Relaxed structures: Li2MgBr4

A uniaxial stress strained Li2MgBr4 along [010]. Positive strain is tensile. The atoms and the rest of the lattice relaxed, so that the only stress is the imposed one.

Li2MgBr4 (Cmmm), relaxed in HSE06 (VASP):
{"group": "Cmmm", "cell": {"a": 7.821, "b": 11.042, "c": 3.86}, "sites": [["Br", "4g", 0.2363, 0.5, 0], ["Br", "4j", 0, 0.2591, 0.5], ["Li", "4e", 0.25, 0.25, 0], ["Mg", "2c", 0, 0.5, 0.5]]}

Li2MgBr4 (Cmmm), relaxed in PBEsol (VASP):
{"group": "Cmmm", "cell": {"a": 7.704, "b": 10.889, "c": 3.821}, "sites": [["Br", "4g", 0.2409, 0.5, 0], ["Br", "4j", 0, 0.2562, 0.5], ["Li", "4e", 0.25, 0.25, 0], ["Mg", "2c", 0, 0.5, 0.5]]}

Li2MgBr4 (Cmmm), relaxed in r2SCAN (VASP):
{"group": "Cmmm", "cell": {"a": 7.757, "b": 10.988, "c": 3.849}, "sites": [["Br", "4g", 0.2391, 0.5, 0], ["Br", "4j", 0, 0.2576, 0.5], ["Li", "4e", 0.25, 0.25, 0], ["Mg", "2c", 0, 0.5, 0.5]]}

Li2MgBr4 (Cmmm), relaxed in LDA (Quantum ESPRESSO):
{"group": "Cmmm", "cell": {"a": 7.516, "b": 10.661, "c": 3.759}, "sites": [["Br", "4g", 0.2454, 0.5, 0], ["Br", "4j", 0, 0.2537, 0.5], ["Li", "4e", 0.25, 0.25, 0], ["Mg", "2c", 0, 0.5, 0.5]]}

Li2MgBr4 (Cmmm), -0.8% uniaxial strain along [010], relaxed in HSE06 (VASP):
{"group": "Cmmm", "cell": {"a": 7.843, "b": 10.955, "c": 3.867}, "sites": [["Br", "4g", 0.2357, 0.5, 0], ["Br", "4j", 0, 0.2579, 0.5], ["Li", "4e", 0.25, 0.25, 0], ["Mg", "2c", 0, 0.5, 0.5]]}

Li2MgBr4 (Cmmm), -0.8% uniaxial strain along [010], relaxed in PBEsol (VASP):
{"group": "Cmmm", "cell": {"a": 7.724, "b": 10.802, "c": 3.827}, "sites": [["Br", "4g", 0.2403, 0.5, 0], ["Br", "4j", 0, 0.2549, 0.5], ["Li", "4e", 0.25, 0.25, 0], ["Mg", "2c", 0, 0.5, 0.5]]}

Li2MgBr4 (Cmmm), -0.8% uniaxial strain along [010], relaxed in r2SCAN (VASP):
{"group": "Cmmm", "cell": {"a": 7.78, "b": 10.9, "c": 3.856}, "sites": [["Br", "4g", 0.2384, 0.5, 0], ["Br", "4j", 0, 0.2564, 0.5], ["Li", "4e", 0.25, 0.25, 0], ["Mg", "2c", 0, 0.5, 0.5]]}

Li2MgBr4 (Cmmm), -0.8% uniaxial strain along [010], relaxed in LDA (Quantum ESPRESSO):
{"group": "Cmmm", "cell": {"a": 7.535, "b": 10.574, "c": 3.765}, "sites": [["Br", "4g", 0.2447, 0.5, 0], ["Br", "4j", 0, 0.2524, 0.5], ["Li", "4e", 0.25, 0.25, 0], ["Mg", "2c", 0, 0.5, 0.5]]}

Li2MgBr4 (Cmmm), +0.8% uniaxial strain along [010], relaxed in HSE06 (VASP):
{"group": "Cmmm", "cell": {"a": 7.8, "b": 11.132, "c": 3.854}, "sites": [["Br", "4g", 0.2369, 0.5, 0], ["Br", "4j", 0, 0.2603, 0.5], ["Li", "4e", 0.25, 0.25, 0], ["Mg", "2c", 0, 0.5, 0.5]]}

Li2MgBr4 (Cmmm), +0.8% uniaxial strain along [010], relaxed in PBEsol (VASP):
{"group": "Cmmm", "cell": {"a": 7.686, "b": 10.976, "c": 3.816}, "sites": [["Br", "4g", 0.2415, 0.5, 0], ["Br", "4j", 0, 0.2574, 0.5], ["Li", "4e", 0.25, 0.25, 0], ["Mg", "2c", 0, 0.5, 0.5]]}

Li2MgBr4 (Cmmm), +0.8% uniaxial strain along [010], relaxed in r2SCAN (VASP):
{"group": "Cmmm", "cell": {"a": 7.738, "b": 11.075, "c": 3.843}, "sites": [["Br", "4g", 0.2397, 0.5, 0], ["Br", "4j", 0, 0.2588, 0.5], ["Li", "4e", 0.25, 0.25, 0], ["Mg", "2c", 0, 0.5, 0.5]]}

Li2MgBr4 (Cmmm), +0.8% uniaxial strain along [010], relaxed in LDA (Quantum ESPRESSO):
{"group": "Cmmm", "cell": {"a": 7.499, "b": 10.745, "c": 3.753}, "sites": [["Br", "4g", 0.246, 0.5, 0], ["Br", "4j", 0, 0.255, 0.5], ["Li", "4e", 0.25, 0.25, 0], ["Mg", "2c", 0, 0.5, 0.5]]}

Li2MgBr4 (Cmmm), +1.6% uniaxial strain along [010], relaxed in HSE06 (VASP):
{"group": "Cmmm", "cell": {"a": 7.78, "b": 11.22, "c": 3.848}, "sites": [["Br", "4g", 0.2374, 0.5, 0], ["Br", "4j", 0, 0.2614, 0.5], ["Li", "4e", 0.25, 0.25, 0], ["Mg", "2c", 0, 0.5, 0.5]]}

Li2MgBr4 (Cmmm), +1.6% uniaxial strain along [010], relaxed in PBEsol (VASP):
{"group": "Cmmm", "cell": {"a": 7.669, "b": 11.063, "c": 3.81}, "sites": [["Br", "4g", 0.242, 0.5, 0], ["Br", "4j", 0, 0.2587, 0.5], ["Li", "4e", 0.25, 0.25, 0], ["Mg", "2c", 0, 0.5, 0.5]]}

Li2MgBr4 (Cmmm), +1.6% uniaxial strain along [010], relaxed in r2SCAN (VASP):
{"group": "Cmmm", "cell": {"a": 7.721, "b": 11.163, "c": 3.838}, "sites": [["Br", "4g", 0.2401, 0.5, 0], ["Br", "4j", 0, 0.26, 0.5], ["Li", "4e", 0.25, 0.25, 0], ["Mg", "2c", 0, 0.5, 0.5]]}

Li2MgBr4 (Cmmm), +1.6% uniaxial strain along [010], relaxed in LDA (Quantum ESPRESSO):
{"group": "Cmmm", "cell": {"a": 7.483, "b": 10.83, "c": 3.748}, "sites": [["Br", "4g", 0.2465, 0.5, 0], ["Br", "4j", 0, 0.2562, 0.5], ["Li", "4e", 0.25, 0.25, 0], ["Mg", "2c", 0, 0.5, 0.5]]}

Li2MgBr4 (Cmmm), +1.6% uniaxial strain along [010], other dimensions held, relaxed in HSE06 (VASP):
{"group": "Cmmm", "cell": {"a": 7.821, "b": 11.22, "c": 3.86}, "sites": [["Br", "4g", 0.2361, 0.5, 0], ["Br", "4j", 0, 0.2615, 0.5], ["Li", "4e", 0.25, 0.25, 0], ["Mg", "2c", 0, 0.5, 0.5]]}

Li2MgBr4 (Cmmm), +1.6% uniaxial strain along [010], other dimensions held, relaxed in PBEsol (VASP):
{"group": "Cmmm", "cell": {"a": 7.704, "b": 11.063, "c": 3.821}, "sites": [["Br", "4g", 0.2408, 0.5, 0], ["Br", "4j", 0, 0.2587, 0.5], ["Li", "4e", 0.25, 0.25, 0], ["Mg", "2c", 0, 0.5, 0.5]]}

Li2MgBr4 (Cmmm), +1.6% uniaxial strain along [010], other dimensions held, relaxed in r2SCAN (VASP):
{"group": "Cmmm", "cell": {"a": 7.757, "b": 11.163, "c": 3.849}, "sites": [["Br", "4g", 0.239, 0.5, 0], ["Br", "4j", 0, 0.26, 0.5], ["Li", "4e", 0.25, 0.25, 0], ["Mg", "2c", 0, 0.5, 0.5]]}

Li2MgBr4 (Cmmm), +1.6% uniaxial strain along [010], other dimensions held, relaxed in LDA (Quantum ESPRESSO):
{"group": "Cmmm", "cell": {"a": 7.517, "b": 10.83, "c": 3.759}, "sites": [["Br", "4g", 0.2454, 0.5, 0], ["Br", "4j", 0, 0.2562, 0.5], ["Li", "4e", 0.25, 0.25, 0], ["Mg", "2c", 0, 0.5, 0.5]]}
